Relaxed structures from a DFT study of S on O's site in Y2O3 (Ia-3)

They can include metastable forms and reference structures, such as a clean host or a free molecule. Learned potentials proposed many of the starting structures, and made any amorphous part.

A periodic cell (O95SY64, charge +1, atomic moments summing to 0.8 μB), relaxed in r2SCAN:
160
Lattice="-10.6087 -10.6087 0 -10.6087 0 -10.6087 0 -10.6087 -10.6087" pbc="T T T"
O -12.094 -11.981 -20.207
O -14.878 -14.415 -19.848
O -17.292 -16.96 -19.739
Y -13.617 -15.908 -18.561
Y -12.963 -10.624 -18.623
Y -15.927 -13.254 -18.237
Y -10.583 -7.983 -18.237
O -9.176 -9.593 -17.468
O -16.853 -19.78 -17.358
O -17.286 -14.862 -17.41
O -11.719 -12.17 -17.355
O -14.559 -11.651 -17.416
O -14.886 -17.404 -17.288
O -19.646 -17.264 -17.055
O -14.426 -14.528 -16.969
O -12.126 -9.299 -17.037
Y -18.356 -18.798 -16.124
Y -10.633 -10.769 -16.102
Y -13.269 -18.223 -15.912
Y -21.151 -15.951 -15.903
Y -15.89 -15.884 -15.907
Y -10.613 -15.9 -15.909
Y -18.557 -13.607 -15.911
Y -13.297 -12.927 -15.915
O -14.444 -19.849 -14.87
O -17.365 -17.265 -14.895
O -12.106 -14.524 -14.87
O -9.103 -11.914 -14.875
O -14.416 -9.246 -14.865
S -9.965 -8.589 -14.775
O -11.652 -17.4 -14.542
O -16.952 -14.417 -14.527
O -14.87 -12.104 -14.531
O -11.977 -11.649 -14.478
O -6.767 -9.527 -14.486
O -14.528 -16.959 -14.413
O -19.823 -14.886 -14.415
O -9.23 -14.832 -14.414
O -11.629 -6.841 -14.412
Y -15.917 -18.563 -13.615
Y -10.617 -13.241 -13.605
Y -12.91 -15.909 -13.262
Y -13.58 -10.612 -13.265
Y -2.993 -10.612 -13.264
Y -18.216 -15.92 -13.249
Y -8.289 -10.602 -13.224
Y -12.942 -5.271 -13.223
Y -10.606 -18.564 -12.93
Y -15.903 -13.268 -12.912
Y -5.311 -13.255 -12.916
Y -10.701 -7.846 -12.504
O -11.987 -20.173 -12.118
O -9.227 -16.955 -12.119
O -14.527 -14.878 -12.091
O -17.284 -11.662 -12.107
O -6.706 -11.625 -12.131
O -11.645 -14.404 -11.987
O -20.165 -12.114 -11.991
O -9.564 -12.079 -11.988
O -12.029 -9.571 -12.005
O -14.875 -9.125 -11.986
O -4.271 -9.117 -12.001
O -6.349 -6.808 -11.985
O -9.224 -6.265 -11.991
O -11.664 -3.786 -11.971
O -12.101 -17.288 -11.661
O -6.804 -14.523 -11.657
O -14.398 -11.996 -11.657
O -3.832 -11.977 -11.651
O -17.394 -14.547 -11.646
O -9.125 -9.211 -11.629
O -12.193 -6.596 -11.519
Y -7.955 -18.226 -10.628
Y -15.895 -15.918 -10.601
Y -10.605 -15.919 -10.621
Y -5.317 -15.904 -10.61
Y -13.257 -13.616 -10.598
Y -18.552 -12.925 -10.62
Y -7.965 -12.915 -10.607
Y -15.906 -10.63 -10.624
Y -10.627 -10.64 -10.566
Y -5.316 -10.593 -10.615
Y -2.65 -8.297 -10.627
Y -7.931 -7.581 -10.563
Y -13.277 -2.973 -10.603
Y -13.32 -8.326 -10.548
Y -10.605 -5.223 -10.537
O -9.125 -14.52 -9.584
O -17.392 -9.236 -9.595
O -6.8 -9.224 -9.557
O -14.442 -6.675 -9.555
O -3.8 -6.692 -9.551
O -12.104 -12.002 -9.538
O -9.096 -3.915 -9.535
O -9.566 -17.41 -9.255
O -1.047 -9.115 -9.253
O -14.85 -14.447 -9.215
O -16.931 -12.134 -9.244
O -6.357 -12.097 -9.248
O -11.652 -9.115 -9.21
O -9.577 -6.785 -9.208
O -11.974 -14.89 -9.105
O -9.234 -11.662 -9.102
O -14.535 -9.587 -9.107
O -3.944 -9.564 -9.141
O -6.671 -6.342 -9.092
O -12.003 -4.227 -9.09
O -9.219 -1.047 -9.128
Y -10.611 -13.277 -8.282
Y -15.896 -7.951 -8.334
Y -5.295 -7.96 -8.285
Y -10.599 -2.65 -8.323
Y -8.282 -15.883 -8.001
Y -18.181 -10.639 -7.997
Y -12.917 -10.62 -7.929
Y -7.616 -10.607 -7.949
Y -8.291 -5.301 -7.925
Y -2.963 -5.332 -7.938
Y -10.615 -7.95 -7.593
Y -5.286 -2.679 -7.608
O -14.524 -11.681 -6.783
O -9.231 -9.561 -6.793
O -11.999 -6.337 -6.792
O -6.67 -4.272 -6.775
O -9.568 -14.436 -6.668
O -11.649 -12.112 -6.669
O -6.349 -9.116 -6.678
O -4.227 -6.831 -6.661
O -1.341 -6.392 -6.743
O -9.559 -3.781 -6.672
O -6.805 -11.987 -6.35
O -6.786 -1.396 -6.358
O -12.108 -9.235 -6.332
O -9.117 -6.671 -6.33
O -3.792 -3.951 -6.343
Y -13.244 -12.945 -5.295
Y -10.606 -10.613 -5.296
Y -5.312 -10.613 -5.301
Y -7.956 -8.297 -5.296
Y -2.629 -7.674 -5.304
Y -5.281 -5.319 -5.293
Y -7.938 -2.992 -5.297
Y -5.295 -0.039 -5.304
O -9.115 -11.997 -4.261
O -6.78 -6.683 -4.261
O -1.471 -3.981 -4.26
O -9.563 -9.122 -3.928
O -6.333 -3.813 -3.922
O -4.255 -1.509 -3.922
O -11.985 -11.677 -3.804
O -6.682 -9.565 -3.808
O -3.881 -6.368 -3.808
Y -10.598 -13.273 -2.994
Y -5.299 -7.963 -2.996
Y -8.297 -10.615 -2.655
Y -7.614 -5.304 -2.661
O -3.935 -4.246 -1.5
O -6.338 -6.785 -1.387
O -9.113 -9.232 -1.056
Y -10.6 -10.605 -0.015

A periodic cell (O95SY64, charge +3, atomic moments summing to 0.8 μB), relaxed in r2SCAN:
160
Lattice="-10.6087 -10.6087 0 -10.6087 0 -10.6087 0 -10.6087 -10.6087" pbc="T T T"
O -12.097 -11.993 -20.201
O -14.87 -14.419 -19.858
O -17.278 -16.95 -19.746
Y -13.603 -15.912 -18.568
Y -12.985 -10.655 -18.644
Y -15.919 -13.258 -18.245
Y -10.615 -7.956 -18.222
O -17.281 -14.856 -17.411
O -14.557 -11.663 -17.414
O -16.871 -19.738 -17.34
O -14.89 -17.397 -17.295
O -11.712 -12.175 -17.335
O -9.205 -9.515 -17.211
O -19.627 -17.202 -17.031
O -14.42 -14.534 -16.975
O -12.201 -9.327 -17.038
Y -18.302 -18.786 -16.082
Y -10.701 -10.817 -16.066
Y -13.267 -18.222 -15.915
Y -15.88 -15.872 -15.906
Y -10.622 -15.903 -15.913
Y -18.534 -13.578 -15.912
Y -13.325 -12.946 -15.903
S -10.467 -8.071 -15.274
O -14.461 -19.841 -14.863
O -17.365 -17.245 -14.873
O -12.114 -14.521 -14.86
O -9.135 -11.889 -14.872
O -14.436 -9.24 -14.884
O -11.656 -17.399 -14.541
O -19.852 -14.892 -14.458
O -16.959 -14.399 -14.529
O -14.879 -12.099 -14.529
O -11.988 -11.636 -14.455
O -6.826 -9.492 -14.479
O -11.498 -7.01 -14.53
O -14.532 -16.957 -14.413
O -9.232 -14.828 -14.417
Y -15.905 -18.542 -13.592
Y -10.627 -13.269 -13.591
Y -18.217 -15.886 -13.262
Y -12.92 -15.913 -13.258
Y -13.619 -10.612 -13.266
Y -2.991 -10.607 -13.26
Y -8.207 -10.709 -13.204
Y -12.963 -5.247 -13.216
Y -10.61 -18.562 -12.929
Y -15.919 -13.251 -12.905
Y -5.29 -13.274 -12.926
Y -10.631 -7.922 -12.578
O -11.992 -20.168 -12.102
O -9.232 -16.952 -12.102
O -14.539 -14.863 -12.1
O -6.66 -11.667 -12.122
O -17.296 -11.644 -12.09
O -11.988 -9.578 -12.073
O -9.23 -6.313 -12.061
O -11.653 -14.409 -11.978
O -20.177 -12.108 -11.974
O -9.539 -12.113 -11.988
O -14.868 -9.118 -11.993
O -4.272 -9.113 -11.993
O -6.355 -6.778 -11.993
O -11.663 -3.808 -11.99
O -9.086 -9.242 -11.756
O -12.103 -17.287 -11.654
O -6.782 -14.535 -11.657
O -14.417 -11.981 -11.651
O -3.817 -11.988 -11.657
O -17.419 -14.521 -11.647
O -12.128 -6.657 -11.643
Y -7.959 -18.227 -10.623
Y -15.912 -15.897 -10.613
Y -10.62 -15.922 -10.616
Y -13.272 -13.605 -10.611
Y -18.56 -12.901 -10.605
Y -7.944 -12.937 -10.598
Y -10.613 -10.657 -10.587
Y -15.921 -10.61 -10.614
Y -5.296 -10.605 -10.609
Y -13.299 -8.326 -10.58
Y -2.655 -8.286 -10.621
Y -7.918 -7.588 -10.591
Y -10.596 -5.246 -10.569
Y -13.267 -2.984 -10.605
O -9.121 -14.526 -9.591
O -12.099 -11.986 -9.573
O -17.41 -9.226 -9.556
O -6.814 -9.233 -9.588
O -14.407 -6.679 -9.58
O -3.819 -6.677 -9.567
O -9.111 -3.911 -9.555
O -9.562 -17.409 -9.214
O -14.874 -14.416 -9.225
O -16.965 -12.085 -9.211
O -6.35 -12.098 -9.247
O -11.634 -9.119 -9.249
O -1.047 -9.111 -9.218
O -9.572 -6.796 -9.245
O -11.984 -14.875 -9.101
O -9.227 -11.653 -9.128
O -14.526 -9.571 -9.121
O -3.946 -9.561 -9.139
O -6.693 -6.34 -9.121
O -11.99 -4.253 -9.119
O -9.245 -1.007 -9.073
Y -10.619 -13.241 -8.322
Y -5.329 -7.958 -8.327
Y -15.88 -7.94 -8.344
Y -10.603 -2.67 -8.326
Y -8.248 -15.855 -8.032
Y -18.209 -10.621 -7.962
Y -7.621 -10.602 -7.957
Y -3.004 -5.292 -7.976
Y -12.915 -10.61 -7.946
Y -8.299 -5.301 -7.94
Y -10.611 -7.954 -7.609
Y -5.303 -2.653 -7.611
O -14.535 -11.655 -6.783
O -9.233 -9.562 -6.798
O -1.383 -6.376 -6.751
O -11.995 -6.344 -6.797
O -6.686 -4.252 -6.782
O -9.543 -14.372 -6.715
O -11.658 -12.118 -6.684
O -6.346 -9.111 -6.693
O -4.298 -6.797 -6.708
O -9.565 -3.782 -6.676
O -6.805 -11.98 -6.364
O -12.109 -9.236 -6.348
O -9.12 -6.669 -6.346
O -3.807 -3.933 -6.349
O -6.801 -1.367 -6.34
Y -10.57 -15.759 -5.434
Y -2.797 -7.671 -5.42
Y -13.26 -12.924 -5.308
Y -10.604 -10.61 -5.303
Y -5.331 -10.618 -5.31
Y -7.959 -8.293 -5.306
Y -5.312 -5.285 -5.302
Y -7.955 -2.986 -5.304
Y -5.286 -0.03 -5.3
O -9.115 -11.994 -4.252
O -6.774 -6.673 -4.26
O -1.489 -3.997 -4.267
O -9.566 -9.117 -3.931
O -3.833 -6.381 -3.852
O -6.346 -3.803 -3.928
O -4.264 -1.498 -3.928
O -11.991 -11.682 -3.81
O -6.684 -9.557 -3.81
Y -10.597 -13.254 -2.988
Y -5.311 -7.962 -2.996
Y -8.3 -10.602 -2.654
Y -7.62 -5.302 -2.653
O -3.919 -4.266 -1.516
O -6.342 -6.796 -1.387
O -9.118 -9.228 -1.047
Y -10.606 -10.592 -0.012
Y -5.306 -5.308 -0.009

A periodic cell (O95SY64, charge +6), relaxed in r2SCAN:
160
Lattice="-10.6087 -10.6087 0 -10.6087 0 -10.6087 0 -10.6087 -10.6087" pbc="T T T"
O -12.137 -11.987 -20.149
O -14.899 -14.439 -19.849
O -17.295 -16.956 -19.733
Y -13.626 -15.914 -18.565
Y -12.971 -10.607 -18.599
Y -15.924 -13.29 -18.213
Y -10.616 -7.938 -18.218
O -17.296 -14.874 -17.399
O -14.553 -11.675 -17.406
O -16.886 -19.723 -17.328
O -14.901 -17.39 -17.285
O -11.699 -12.178 -17.255
O -9.153 -9.52 -17.263
O -19.712 -17.281 -16.965
O -14.423 -14.544 -16.959
O -12.026 -9.323 -16.894
Y -10.524 -10.773 -16.231
Y -18.333 -18.751 -16.114
Y -13.385 -12.986 -15.988
Y -13.292 -18.232 -15.909
Y -15.917 -15.89 -15.898
Y -18.587 -13.593 -15.906
O -14.487 -19.834 -14.855
O -17.39 -17.245 -14.861
O -12.094 -14.453 -14.861
O -14.474 -9.241 -14.909
O -9.185 -11.936 -14.756
O -14.864 -12.126 -14.55
O -11.537 -6.886 -14.568
O -11.678 -17.376 -14.547
O -9.201 -14.947 -14.46
O -16.954 -14.389 -14.529
O -6.849 -9.469 -14.477
O -14.544 -16.942 -14.402
O -19.852 -14.882 -14.425
O -11.923 -11.409 -14.177
Y -10.576 -13.561 -13.665
Y -15.904 -18.514 -13.581
Y -18.2 -15.844 -13.258
Y -13.993 -10.607 -13.262
S -10.981 -10.568 -13.297
Y -8.098 -10.629 -13.251
Y -3.006 -10.611 -13.261
Y -12.944 -5.279 -13.28
Y -12.944 -15.946 -13.236
Y -10.623 -18.572 -12.93
Y -15.952 -13.288 -12.876
Y -5.289 -13.315 -12.939
Y -10.557 -7.654 -12.838
O -11.922 -9.755 -12.395
O -10.372 -11.592 -12.342
O -12.014 -20.169 -12.091
O -9.244 -16.951 -12.101
O -14.504 -14.84 -12.081
O -17.295 -11.635 -12.088
O -9.207 -6.246 -12.06
O -11.574 -14.415 -11.978
O -20.193 -12.11 -11.962
O -6.826 -11.752 -12.049
O -14.867 -9.091 -11.975
O -4.306 -9.123 -11.984
O -6.352 -6.76 -11.986
O -11.68 -3.844 -11.975
O -9.172 -9.213 -11.856
O -12.125 -17.286 -11.652
O -6.783 -14.579 -11.661
O -3.87 -11.998 -11.666
O -12.079 -6.761 -11.668
O -17.403 -14.511 -11.626
O -14.467 -11.975 -11.617
Y -7.979 -18.238 -10.619
Y -10.618 -15.965 -10.582
Y -15.891 -15.889 -10.592
Y -13.246 -13.575 -10.6
Y -18.59 -12.907 -10.602
Y -15.977 -10.619 -10.55
Y -5.281 -10.594 -10.592
Y -0.021 -10.599 -10.612
Y -2.663 -8.292 -10.61
Y -7.908 -7.563 -10.592
Y -13.289 -2.987 -10.608
Y -13.38 -8.234 -10.537
Y -10.619 -5.248 -10.545
Y -7.75 -13.07 -10.422
Y -10.505 -10.466 -10.277
O -9.113 -14.549 -9.565
O -12.023 -11.896 -9.596
O -6.85 -9.248 -9.614
O -14.418 -6.673 -9.569
O -3.82 -6.676 -9.561
O -17.428 -9.228 -9.541
O -9.136 -3.918 -9.546
O -11.706 -9.031 -9.276
O -9.567 -17.423 -9.213
O -14.847 -14.389 -9.229
O -16.984 -12.099 -9.203
O -6.291 -12.111 -9.201
O -9.15 -11.703 -9.223
O -1.074 -9.116 -9.194
O -9.574 -6.822 -9.249
O -11.986 -14.838 -9.116
O -3.96 -9.571 -9.114
O -14.55 -9.545 -9.12
O -6.69 -6.34 -9.123
O -12.016 -4.262 -9.108
O -9.267 -1.016 -9.043
Y -10.621 -13.284 -8.294
Y -15.918 -7.93 -8.315
Y -5.309 -7.935 -8.304
Y -10.624 -2.679 -8.322
Y -8.291 -15.913 -7.961
Y -18.202 -10.631 -7.966
Y -8.299 -5.305 -7.956
Y -2.988 -5.304 -7.959
Y -12.967 -10.61 -7.923
Y -7.594 -10.59 -7.939
Y -10.628 -7.93 -7.594
Y -5.304 -2.673 -7.613
O -9.268 -9.591 -6.867
O -14.56 -11.653 -6.795
O -1.378 -6.384 -6.802
O -12.017 -6.346 -6.802
O -6.692 -4.267 -6.792
O -9.568 -14.416 -6.698
O -11.681 -12.107 -6.705
O -6.376 -9.116 -6.711
O -4.248 -6.823 -6.69
O -9.576 -3.789 -6.668
O -6.819 -11.993 -6.371
O -12.135 -9.23 -6.369
O -9.14 -6.688 -6.365
O -3.819 -3.936 -6.355
O -6.834 -1.368 -6.31
Y -5.371 -10.599 -5.364
Y -10.622 -5.356 -5.363
Y -10.608 -15.878 -5.334
Y -13.267 -12.936 -5.3
Y -15.889 -10.634 -5.325
Y -10.631 -10.62 -5.3
Y -7.984 -8.31 -5.311
Y -2.65 -7.642 -5.324
Y -5.285 -5.322 -5.323
Y -7.914 -3.035 -5.332
O -9.142 -11.991 -4.257
O -6.795 -6.703 -4.288
O -1.513 -3.959 -4.26
O -9.583 -9.112 -3.95
O -6.355 -3.84 -3.929
O -4.303 -1.492 -3.928
O -12.013 -11.669 -3.817
O -6.689 -9.58 -3.826
O -3.888 -6.377 -3.835
Y -10.621 -13.262 -2.983
Y -5.347 -7.927 -3.038
Y -8.321 -10.611 -2.653
Y -7.596 -5.37 -2.658
O -3.93 -4.285 -1.514
O -6.347 -6.827 -1.386
O -9.143 -9.233 -1.048
Y -5.314 -5.329 -0.014

A periodic cell (O95SY64, charge +5, atomic moments summing to 0.8 μB), relaxed in r2SCAN:
160
Lattice="-10.6087 -10.6087 0 -10.6087 0 -10.6087 0 -10.6087 -10.6087" pbc="T T T"
O -12.121 -11.985 -20.152
O -14.88 -14.429 -19.841
O -17.286 -16.952 -19.722
Y -13.612 -15.911 -18.562
Y -12.975 -10.61 -18.604
Y -15.95 -13.277 -18.242
Y -10.613 -7.927 -18.225
O -17.293 -14.874 -17.396
O -14.559 -11.676 -17.414
O -16.884 -19.72 -17.324
O -14.892 -17.386 -17.289
O -11.713 -12.187 -17.282
O -9.152 -9.509 -17.305
O -19.712 -17.283 -16.956
O -14.425 -14.539 -16.962
O -12.03 -9.32 -16.906
Y -10.515 -10.778 -16.282
Y -18.343 -18.78 -16.093
Y -13.368 -12.998 -15.981
Y -13.282 -18.226 -15.913
Y -15.91 -15.891 -15.897
Y -18.578 -13.592 -15.908
O -14.479 -19.832 -14.857
O -17.389 -17.253 -14.867
O -14.458 -9.242 -14.894
O -12.076 -14.418 -14.827
O -9.208 -11.895 -14.812
O -11.549 -6.868 -14.561
O -11.672 -17.369 -14.543
O -16.952 -14.391 -14.525
O -14.851 -12.128 -14.544
O -6.864 -9.493 -14.472
O -14.545 -16.95 -14.403
O -19.848 -14.878 -14.419
O -9.201 -14.893 -14.425
O -11.898 -11.433 -14.201
Y -15.912 -18.537 -13.581
Y -10.516 -13.471 -13.537
S -10.946 -10.453 -13.438
Y -18.195 -15.852 -13.262
Y -13.964 -10.618 -13.258
Y -2.997 -10.606 -13.255
Y -12.94 -5.274 -13.277
Y -12.935 -15.924 -13.242
Y -8.126 -10.721 -13.187
Y -10.618 -18.559 -12.926
Y -15.946 -13.291 -12.878
Y -5.261 -13.303 -12.929
Y -10.553 -7.636 -12.838
O -11.894 -9.759 -12.405
O -12.001 -20.163 -12.091
O -9.236 -16.944 -12.095
O -14.531 -14.856 -12.082
O -6.655 -11.707 -12.079
O -17.282 -11.63 -12.089
O -9.201 -6.236 -12.057
O -11.634 -14.44 -11.962
O -20.184 -12.103 -11.959
O -14.831 -9.092 -11.971
O -4.291 -9.119 -11.979
O -6.36 -6.77 -11.987
O -11.667 -3.841 -11.977
O -9.563 -12.127 -11.931
O -9.193 -9.207 -11.898
O -12.12 -17.289 -11.651
O -6.787 -14.548 -11.652
O -3.811 -11.996 -11.655
O -12.075 -6.748 -11.662
O -17.408 -14.509 -11.632
O -14.457 -11.984 -11.621
Y -7.966 -18.227 -10.614
Y -10.622 -15.954 -10.577
Y -5.319 -15.909 -10.609
Y -13.259 -13.608 -10.592
Y -18.579 -12.903 -10.601
Y -15.953 -10.614 -10.557
Y -5.273 -10.615 -10.589
Y -0.018 -10.591 -10.607
Y -2.663 -8.289 -10.61
Y -7.918 -7.579 -10.598
Y -5.297 -5.294 -10.592
Y -13.272 -2.992 -10.605
Y -7.898 -12.993 -10.54
Y -13.336 -8.243 -10.522
Y -10.607 -5.245 -10.546
Y -10.489 -10.64 -10.41
O -9.121 -14.545 -9.557
O -12.054 -11.954 -9.603
O -17.407 -9.227 -9.551
O -6.85 -9.249 -9.615
O -14.403 -6.675 -9.569
O -3.829 -6.68 -9.558
O -9.124 -3.914 -9.548
O -11.643 -9.098 -9.325
O -9.56 -17.421 -9.214
O -14.866 -14.41 -9.222
O -16.968 -12.091 -9.21
O -6.353 -12.113 -9.23
O -1.07 -9.113 -9.195
O -9.567 -6.807 -9.248
O -11.997 -14.864 -9.1
O -9.205 -11.682 -9.084
O -3.954 -9.565 -9.104
O -14.53 -9.542 -9.119
O -6.701 -6.355 -9.123
O -11.998 -4.264 -9.107
O -9.259 -1.011 -9.039
Y -10.624 -13.297 -8.272
Y -15.906 -7.929 -8.316
Y -5.313 -7.945 -8.298
Y -10.615 -2.68 -8.328
Y -8.29 -15.902 -7.964
Y -18.19 -10.623 -7.974
Y -3.001 -5.314 -7.951
Y -12.935 -10.616 -7.943
Y -7.609 -10.596 -7.937
Y -8.298 -5.305 -7.945
Y -10.616 -7.941 -7.609
Y -5.3 -2.669 -7.609
O -14.553 -11.647 -6.8
O -9.248 -9.558 -6.821
O -1.381 -6.383 -6.792
O -12.002 -6.337 -6.797
O -6.692 -4.26 -6.779
O -9.566 -14.421 -6.681
O -11.678 -12.105 -6.696
O -6.365 -9.117 -6.695
O -4.251 -6.827 -6.678
O -9.567 -3.776 -6.666
O -6.811 -11.986 -6.358
O -12.124 -9.225 -6.382
O -9.138 -6.671 -6.349
O -3.817 -3.932 -6.348
O -6.83 -1.366 -6.317
Y -5.356 -10.6 -5.357
Y -10.604 -15.881 -5.328
Y -13.264 -12.925 -5.3
Y -10.619 -10.613 -5.304
Y -7.978 -8.299 -5.299
Y -2.646 -7.644 -5.318
Y -10.626 -5.313 -5.331
Y -5.288 -5.315 -5.312
Y -7.92 -3.022 -5.319
Y -5.282 -0.025 -5.307
O -9.131 -11.987 -4.25
O -6.786 -6.69 -4.265
O -1.508 -3.95 -4.256
O -9.576 -9.114 -3.933
O -6.345 -3.822 -3.925
O -4.28 -1.489 -3.928
O -12 -11.66 -3.815
O -6.673 -9.574 -3.81
O -3.884 -6.375 -3.831
Y -10.615 -13.255 -2.98
Y -5.334 -7.922 -3.022
Y -8.311 -10.603 -2.646
Y -7.593 -5.337 -2.643
O -3.917 -4.29 -1.499
O -6.337 -6.812 -1.378
O -9.132 -9.224 -1.04

A periodic cell (O47SY32, charge +4), relaxed in r2SCAN:
80
Lattice="0 0 -10.6087 0 10.6087 0 10.6087 0 0" pbc="T T T"
Y 2.723 2.985 -10.57
Y 7.962 7.603 -10.577
Y 2.712 8.279 -10.587
Y 0.032 10.555 -10.604
Y 5.337 10.578 -10.599
Y 0.011 5.329 -10.541
O 3.828 1.355 -9.558
O 6.839 3.903 -9.579
O 1.546 6.681 -9.569
O 9.177 9.191 -9.597
O 9.598 1.466 -9.269
O 6.361 6.765 -9.222
O 4.278 9.105 -9.203
O 6.707 1.014 -9.149
O 3.965 4.254 -9.118
O 9.26 6.325 -9.066
O 1.398 9.587 -9.072
O 1.11 3.816 -9.044
Y 5.363 2.632 -8.357
Y 0.027 7.946 -8.345
Y 2.41 5.399 -8.064
Y 7.618 5.289 -7.964
Y 8.231 10.504 -8.034
Y 3.04 10.574 -7.954
Y 10.511 2.561 -7.646
Y 5.317 7.912 -7.612
O 6.684 9.497 -6.789
O 4.42 1.422 -6.728
O 6.326 3.784 -6.687
O 9.249 4.213 -6.729
O 3.947 6.311 -6.747
O 1.109 6.746 -6.722
O 9.574 8.972 -6.689
O 1.433 1.157 -6.607
O 8.981 1.214 -6.472
O 6.841 6.649 -6.34
O 3.816 9.205 -6.334
O 1.211 3.724 -5.581
Y 10.531 10.425 -5.46
Y 3.046 2.282 -5.376
Y 7.838 2.878 -5.415
Y 10.468 5.624 -5.392
Y 5.377 5.331 -5.262
Y 2.692 7.612 -5.271
Y 7.909 8.274 -5.28
Y 5.355 10.507 -5.292
S 0.258 2.692 -4.786
O 6.777 1.33 -4.252
O 3.907 3.931 -4.269
O 1.489 9.333 -4.254
O 9.052 6.675 -4.166
O 9.836 3.643 -3.957
O 4.262 6.786 -3.9
O 6.362 9.077 -3.897
O 3.865 1.051 -3.827
O 6.831 4.185 -3.817
O 1.324 6.382 -3.83
O 9.26 9.58 -3.846
Y 5.367 2.648 -2.952
Y 0.007 7.984 -2.929
Y 2.99 5.306 -2.642
Y 8.267 5.339 -2.551
Y 2.429 10.483 -2.573
Y 7.633 10.581 -2.637
Y 5.336 7.918 -2.284
Y 0.027 2.683 -1.999
O 9.276 1.028 -1.493
O 6.709 6.321 -1.483
O 3.972 9.524 -1.481
O 6.368 1.46 -1.377
O 4.268 3.798 -1.383
O 1.403 4.271 -1.375
O 9.588 6.785 -1.327
O 1.109 9.086 -1.349
O 1.554 1.36 -1.143
O 9.147 3.923 -1.022
O 3.829 6.656 -1.032
O 6.825 9.205 -1.028
Y 7.942 2.268 -0.001
Y 5.329 5.282 -0.004
